Relaxed structures: InGa3Se3S

One point defect at a time was put into InGa3Se3S: Ga vacancy (site 3 of 3); In interstitial. The perfect cell has 32 atoms. Its lattice was held, and the atoms relaxed.

InGa3Se3S (P3m1), relaxed in PBE+D3(BJ) (Quantum ESPRESSO):
{"group": "P3m1", "cell": {"a": 3.79, "c": 15.994}, "sites": [["Ga", "1b", "1/3", "2/3", 0.1681], ["Ga", "1c", "2/3", "1/3", 0.6726], ["Ga", "1c", "2/3", "1/3", 0.8252], ["In", "1b", "1/3", "2/3", 0.3318], ["S", "1c", "2/3", "1/3", 0.409], ["Se", "1b", "1/3", "2/3", 0.5999], ["Se", "1b", "1/3", "2/3", 0.8985], ["Se", "1c", "2/3", "1/3", 0.0949]]}

A neutral Ga vacancy (site 3 of 3) in InGa3Se3S (P3m1), 32-atom cell, relaxed in PBE+D3(BJ) (Quantum ESPRESSO):
31
Lattice="0 3.7899 -6.5644 0 3.7899 6.5644 15.9936 0 0" pbc="T T T"
Ga 5.156 3.783 -4.519
S 9.451 3.794 -4.42
Se 14.487 3.783 -4.408
Ga 2.727 3.817 -4.204
Se 6.246 3.685 -2.314
In 10.686 3.786 -2.227
Ga 13.322 3.786 -2.216
Se 2.312 3.484 -1.781
Ga 4.517 1.893 -1.405
Ga 5.388 5.683 -1.188
S 9.445 1.893 -1.132
Se 14.516 1.893 -1.134
S 9.439 5.683 -1.141
Se 14.507 5.683 -1.131
Ga 2.955 5.683 -0.898
Se 5.953 1.893 0.696
In 10.701 1.893 1.048
Se 6.43 5.683 1.046
In 10.682 5.683 1.046
Ga 13.333 1.893 1.052
Ga 13.314 5.683 1.054
Se 1.648 5.683 1.214
Se 1.51 1.893 1.48
Ga 5.156 3.794 2.046
S 9.451 3.783 2.145
Se 14.487 3.794 2.156
Ga 2.727 3.76 2.36
In 10.686 3.79 4.337
Ga 13.322 3.791 4.349
Se 6.246 3.892 4.251
Se 2.312 4.093 4.783

A neutral In interstitial in InGa3Se3S (P3m1), 32-atom cell, relaxed in PBE+D3(BJ) (Quantum ESPRESSO):
{"group": "P3m1", "cell": {"a": 7.58, "c": 15.994}, "sites": [["Ga", "1b", "1/3", "2/3", 0.1947], ["Ga", "1b", "1/3", "2/3", 0.3447], ["Ga", "1c", "2/3", "1/3", 0.8098], ["Ga", "3d", 0.1713, 0.3425, 0.8229], ["Ga", "3d", 0.337, 0.1685, 0.3366], ["Ga", "3d", 0.343, 0.1715, 0.1848], ["In", "1a", 0, 0, 0.0028], ["In", "1c", "2/3", "1/3", 0.649], ["In", "3d", 0.1686, 0.3372, 0.6603], ["S", "1b", "1/3", "2/3", 0.5807], ["S", "3d", 0.3251, 0.1625, 0.5814], ["Se", "1b", "1/3", "2/3", 0.9023], ["Se", "1c", "2/3", "1/3", 0.1044], ["Se", "1c", "2/3", "1/3", 0.4103], ["Se", "3d", 0.164, 0.328, 0.4092], ["Se", "3d", 0.171, 0.3421, 0.116], ["Se", "3d", 0.3448, 0.1724, 0.8903]]}
